NaAu3TiTe4 (P-43m)

The starting structure is a calculated one from the Open Quantum Materials Database.

r2SCAN: meta-GGA DFT (VASP), gave the structure
HSE06: hybrid DFT (VASP), at the r2SCAN geometry
PBEsol: plane-wave DFT (VASP), relaxed for itself
SevenNet-0: machine-learned potential, relaxed for itself

Computing times, on virtual CPUs of a shared AMD EPYC server
Method | k-points | One run
r2SCAN (VASP) | 5×5×5 | not given
r2SCAN (GPAW) | 5×5×5 | 3.3 min on 2 CPUs
PBEsol (VASP) | 5×5×5 | not given
r2SCAN+SOC (VASP) | 5×5×5 | not given
MS2 (GPAW) | 5×5×5 | 3.3 min on 2 CPUs
rMS-RPBEl (VASP) | 5×5×5 | not given
DD-PBE0 (VASP) | 3×3×3 | not given
HSE06 (VASP) | 6×6×6 | not given
SevenNet-0 | n/a | under 1 s on 1 CPU
PBEsol+DMFT (w2dynamics) | 6×6×6 | not given
One run is the wall time to compute the 9-atom cell from scratch, at fixed geometry with those k-points, plus any analysis of its bands, orbitals and charges, which differs between methods. HSE06 (VASP) takes its exact exchange from every second k-point along each axis. One run of DD-PBE0 (VASP) leaves out the run for its permittivity. DMFT's k-points and times are for primitive cells, which can have fewer atoms, and one run covers its bands and all the iterations of its loop.

Spin-orbit coupling is left out of the properties listed below, though the crystal holds Te.

Property | r2SCAN | HSE06 | PBEsol | SevenNet-0
Band gap (eV) | 0.90 | 1.42 | 0.62 | n/a
Formation energy (eV/atom) | −0.491 | n/a | −0.375 | −0.474
Volume per atom (Å³) | 30.23 | n/a | 29.37 | 31.99
Harmonic-mean electron mass (m_e) | 0.362 | n/a | 0.279 | n/a
Harmonic-mean hole mass (m_e) | 0.31 | n/a | 0.28 | n/a

In r2SCAN the gap is indirect; the valence edge is mainly Te p and Au d; the conduction edge is mainly Au s and Te s. Dynamical mean-field theory (PBEsol+DMFT in w2dynamics; U = 3.7 eV and J = 0.57 eV on Ti d; a static U of 2 eV on Te p) describes the paramagnet at 600 K. Such results depend on U and J, and a gap is typically 0.6 eV off. The paramagnet is an insulator, whose states are 12% Ti d just below the gap and 66% just above. It has a gap of about 0.9 eV and no large unscreened d moment.

At 0 K, SevenNet-0 finds it unstable, with imaginary vibration at the zone centre (down to 34i cm⁻¹).

The crystal is cubic (P-43m). Its primitive cell in POSCAR format:
NaAu3TiTe4
1.0
6.4798 0 0
0 6.4798 0
0 0 6.4798
Na Ti Te Au
1 1 4 3
Direct
0 0 0
0.5 0.5 0.5
0.2641 0.2641 0.2641
0.2641 0.7359 0.7359
0.7359 0.7359 0.2641
0.7359 0.2641 0.7359
0 0.5 0.5
0.5 0 0.5
0.5 0.5 0

Na has 4 Te at 2.96 Å.